Relaxed structures: Ta2AuAg

In Ta2AuAg, every Ag atom was replaced by Li, Mg, Cu or Pd. Each began in the structure of Ta2AuAg, and the atoms and the lattice relaxed within its symmetry.

Ta2AuAg (Pmmm), relaxed in WC (SIESTA):
{"group": "Pmmm", "cell": {"a": 2.862, "b": 4.184, "c": 5.708}, "sites": [["Ag", "1c", 0, 0, 0.5], ["Au", "1a", 0, 0, 0], ["Ta", "2t", 0.5, 0.5, 0.2499]]}

Ta2AuLi (Pmmm), unstable to distortion according to a learned potential, relaxed in WC (SIESTA):
{"group": "Pmmm", "cell": {"a": 2.828, "b": 4.222, "c": 5.459}, "sites": [["Au", "1a", 0, 0, 0], ["Li", "1c", 0, 0, 0.5], ["Ta", "2t", 0.5, 0.5, 0.255]]}

Ta2AuMg (Pmmm), unstable to distortion according to a learned potential, relaxed in WC (SIESTA):
{"group": "Pmmm", "cell": {"a": 2.908, "b": 4.334, "c": 5.558}, "sites": [["Au", "1a", 0, 0, 0], ["Mg", "1c", 0, 0, 0.5], ["Ta", "2t", 0.5, 0.5, 0.2515]]}

Ta2AuCu (Pmmm), relaxed in WC (SIESTA):
{"group": "Pmmm", "cell": {"a": 2.829, "b": 4.011, "c": 5.619}, "sites": [["Au", "1a", 0, 0, 0], ["Cu", "1c", 0, 0, 0.5], ["Ta", "2t", 0.5, 0.5, 0.2596]]}

Ta2AuPd (Pmmm), relaxed in WC (SIESTA):
{"group": "Pmmm", "cell": {"a": 2.819, "b": 4.147, "c": 5.619}, "sites": [["Au", "1a", 0, 0, 0], ["Pd", "1c", 0, 0, 0.5], ["Ta", "2t", 0.5, 0.5, 0.2548]]}

Ta2AuMg (Pmmm), held on the lattice of Ta2AuAg, relaxed in PBE (VASP):
{"group": "Pmmm", "cell": {"a": 2.892, "b": 4.222, "c": 5.77}, "sites": [["Au", "1a", 0, 0, 0], ["Mg", "1c", 0, 0, 0.5], ["Ta", "2t", 0.5, 0.5, 0.2517]]}

Ta2AuMg (Pmmm), held on the lattice of Ta2AuAg, relaxed in WC (SIESTA):
{"group": "Pmmm", "cell": {"a": 2.862, "b": 4.184, "c": 5.708}, "sites": [["Au", "1a", 0, 0, 0], ["Mg", "1c", 0, 0, 0.5], ["Ta", "2t", 0.5, 0.5, 0.2516]]}
